Relaxed structures: TiNiSi4

One point defect at a time was put into TiNiSi4: Ni-on-Si antisite (next to 3 Si and 4 Ti); Ni-on-Ti antisite; Ni vacancy. The perfect cell has 36 atoms. Its lattice was held, and the atoms relaxed.

A neutral Ni-on-Si antisite (next to 3 Si and 4 Ti) in TiNiSi4 (C2/m), 36-atom cell, relaxed in r2SCAN:
36
Lattice="-5.5056 -3.1787 0 0 -6.3574 0 1.8352 1.0596 15.0158" pbc="T T T"
Si -3.671 -8.476 0.52
Si 0 -2.12 0.52
Ni -1.836 -5.298 0.586
Ti -3.683 -4.229 2.139
Ti 0.013 -4.231 2.139
Ti -1.834 -1.075 2.139
Si -3.661 -6.352 3.605
Si -0.011 -6.352 3.606
Si -1.836 -3.191 3.606
Si 0.003 -4.237 4.849
Si -3.674 -4.237 4.85
Si -1.835 -1.063 4.85
Ni -3.669 -6.356 5.908
Ni -0.002 -6.356 5.909
Ni -1.835 -3.181 5.909
Si -1.835 -5.298 6.796
Si -3.671 -2.119 6.792
Si 0 -2.12 6.792
Si -3.67 -6.357 8.217
Si -0.001 -6.356 8.217
Si -1.835 -3.18 8.217
Ni -1.836 -5.298 9.107
Ni -3.669 -2.119 9.104
Ni 0 -2.118 9.104
Si 0 -4.238 10.149
Si -3.671 -4.238 10.15
Si -1.835 -1.06 10.15
Si -1.84 -5.301 11.399
Si -3.665 -2.122 11.399
Si 0.001 -2.113 11.399
Ti -3.67 -4.238 12.876
Ti 0 -4.238 12.857
Ti -1.835 -1.06 12.876
Si 0 -6.251 14.516
Si -1.743 -3.232 14.516
Si 1.742 -3.232 14.516

A neutral Ni-on-Si antisite (next to 3 Si and 4 Ti) in TiNiSi4 (C2/m), 36-atom cell, relaxed in PBEsol:
36
Lattice="-5.4806 -3.1642 -0.0001 0 -6.3284 0 1.827 1.0548 15.0015" pbc="T T T"
Si -3.654 -8.437 0.53
Si 0.001 -2.11 0.53
Ni -1.828 -5.274 0.614
Ti -3.676 -4.205 2.126
Ti 0.022 -4.206 2.126
Ti -1.826 -1.081 2.126
Si -3.638 -6.319 3.576
Si -0.017 -6.319 3.578
Si -1.827 -3.183 3.578
Si -3.66 -4.216 4.828
Si 0.006 -4.216 4.827
Si -1.827 -1.061 4.828
Ni -3.651 -6.327 5.892
Ni -0.003 -6.326 5.893
Ni -1.826 -3.168 5.893
Si -1.827 -5.274 6.786
Si -3.654 -2.109 6.781
Si 0 -2.11 6.781
Si -3.654 -6.328 8.211
Si -0.001 -6.327 8.212
Si -1.826 -3.166 8.212
Ni -1.828 -5.275 9.109
Ni -3.652 -2.11 9.104
Ni 0 -2.108 9.104
Si -3.654 -4.218 10.156
Si 0 -4.219 10.152
Si -1.826 -1.055 10.156
Si -1.833 -5.277 11.412
Si -3.648 -2.112 11.411
Si 0.001 -2.103 11.411
Ti -3.654 -4.218 12.876
Ti 0.001 -4.219 12.852
Ti -1.826 -1.056 12.876
Si 0 -6.215 14.494
Si -1.729 -3.22 14.494
Si 1.728 -3.221 14.493

A neutral Ni-on-Ti antisite in TiNiSi4 (C2/m), 36-atom cell, relaxed in r2SCAN:
36
Lattice="-5.5056 -3.1787 0 0 -6.3574 0 1.8352 1.0596 15.0158" pbc="T T T"
Si -3.697 -2.135 0.442
Si -1.876 -5.292 0.54
Si -0.016 -2.157 0.54
Ti -0.017 -4.284 2.138
Ti -3.719 -4.23 2.138
Ti -1.886 -1.089 2.14
Si -3.703 -6.368 3.613
Si -1.861 -3.201 3.613
Si -0.044 -0.026 3.62
Si -3.701 -4.252 4.866
Si -0.028 -4.258 4.866
Si -1.867 -1.078 4.877
Ni -3.704 -6.369 5.916
Ni -1.862 -3.202 5.916
Ni -0.021 -0.012 5.927
Si -1.862 -5.319 6.807
Si -3.686 -2.128 6.816
Si -0.032 -2.132 6.807
Si -3.698 -6.362 8.238
Si -1.853 -3.2 8.238
Si -0.007 -0.004 8.247
Ni -1.859 -5.315 9.133
Ni -3.674 -2.121 9.145
Ni -0.027 -2.131 9.133
Si 0.012 -4.255 10.177
Si -3.679 -4.219 10.177
Si -1.814 -1.047 10.188
Si -1.825 -5.264 11.418
Si 0.035 -2.128 11.418
Si -3.561 -2.056 11.496
Ni -1.238 -0.715 12.645
Ti -3.71 -4.257 12.875
Ti -0.036 -4.263 12.875
Si -3.698 -6.385 14.419
Si -1.873 -3.189 14.419
Si 0.017 0.01 14.462

A neutral Ni-on-Ti antisite in TiNiSi4 (C2/m), 36-atom cell, relaxed in PBEsol:
36
Lattice="-5.4806 -3.1642 -0.0001 0 -6.3284 0 1.827 1.0548 15.0015" pbc="T T T"
Si -1.862 -5.245 0.524
Si 0.007 -2.154 0.524
Si -3.668 -2.118 0.478
Ti -0.003 -4.264 2.104
Ti -3.694 -4.199 2.104
Ti -1.868 -1.079 2.114
Si -3.679 -6.332 3.579
Si -1.843 -3.184 3.579
Si -0.037 -0.021 3.588
Si -3.679 -4.228 4.841
Si -0.02 -4.236 4.841
Si -1.854 -1.071 4.853
Ni -3.685 -6.336 5.897
Ni -1.849 -3.188 5.897
Ni -0.017 -0.01 5.912
Si -1.852 -5.295 6.804
Si -3.665 -2.116 6.81
Si -0.031 -2.12 6.804
Si -3.682 -6.331 8.236
Si -1.844 -3.188 8.236
Si -0.001 -0.001 8.248
Ni -1.853 -5.288 9.142
Ni -0.025 -2.125 9.142
Ni -3.655 -2.11 9.158
Si -1.816 -1.049 10.142
Si -3.673 -4.191 10.205
Si 0.015 -4.25 10.205
Si -1.841 -5.274 11.443
Si -0.007 -2.121 11.443
Si -3.498 -2.019 11.568
Ni -1.353 -0.781 12.736
Ti -0.044 -4.263 12.869
Ti -3.714 -4.235 12.869
Si -3.645 -6.37 14.342
Si -1.858 -3.136 14.342
Si 0.027 0.015 14.447

A neutral Ni vacancy in TiNiSi4 (C2/m), 36-atom cell, relaxed in r2SCAN:
35
Lattice="-5.5056 -3.1787 0 0 -6.3574 0 1.8352 1.0596 15.0158" pbc="T T T"
Si -1.834 -5.297 0.534
Si -3.669 -2.121 0.54
Si -0.001 -2.118 0.54
Ti -3.685 -4.233 2.136
Ti 0.014 -4.23 2.136
Ti -1.838 -1.075 2.136
Si -3.649 -6.345 3.616
Si -0.024 -6.346 3.614
Si -1.837 -3.205 3.614
Si 0.012 -4.232 4.849
Si -3.686 -4.232 4.851
Si -1.837 -1.076 4.851
Ni -3.637 -6.338 5.899
Ni -0.036 -6.338 5.901
Ni -1.836 -3.22 5.901
Si -3.671 -2.12 6.77
Si -0.001 -2.12 6.77
Si -1.836 -5.298 7.114
Si -3.643 -6.342 8.218
Si -0.03 -6.341 8.221
Si -1.836 -3.213 8.221
Ni -3.67 -8.475 9.112
Ni 0.001 -2.12 9.112
Si -3.687 -4.226 10.173
Si 0.021 -4.226 10.174
Si -1.833 -1.08 10.173
Si -1.834 -5.297 11.145
Si -3.668 -2.117 11.434
Si 0.003 -2.118 11.434
Ti -1.833 -7.401 12.869
Ti -3.656 -4.245 12.869
Ti -0.011 -4.245 12.87
Si -3.671 -6.358 14.459
Si -1.835 -3.175 14.457
Si 0.003 -0.002 14.457

A neutral Ni vacancy in TiNiSi4 (C2/m), 36-atom cell, relaxed in PBEsol:
35
Lattice="-5.4806 -3.1642 -0.0001 0 -6.3284 0 1.827 1.0548 15.0015" pbc="T T T"
Si -1.828 -5.274 0.547
Si -3.653 -2.109 0.55
Si 0.001 -2.109 0.55
Ti -3.668 -4.214 2.126
Ti 0.013 -4.211 2.126
Ti -1.83 -1.07 2.126
Si -3.634 -6.317 3.597
Si -0.022 -6.318 3.595
Si -1.829 -3.189 3.595
Si -3.669 -4.212 4.848
Si 0.012 -4.212 4.846
Si -1.829 -1.072 4.848
Ni -3.622 -6.31 5.893
Ni -0.035 -6.31 5.895
Ni -1.828 -3.204 5.895
Si -3.655 -2.11 6.77
Si -0.001 -2.11 6.77
Si -1.828 -5.274 7.052
Si -3.601 -6.298 8.233
Si -0.054 -6.297 8.237
Si -1.827 -3.227 8.237
Ni -3.654 -8.437 9.108
Ni 0.001 -2.11 9.108
Si -3.66 -4.213 10.153
Si 0.011 -4.213 10.156
Si -1.824 -1.063 10.153
Si -1.825 -5.273 11.173
Si -3.651 -2.108 11.436
Si 0.002 -2.108 11.436
Ti -1.825 -7.361 12.858
Ti -3.633 -4.228 12.858
Ti -0.016 -4.228 12.86
Si -3.658 -6.331 14.43
Si -1.826 -3.157 14.429
Si 0.007 -0.003 14.429
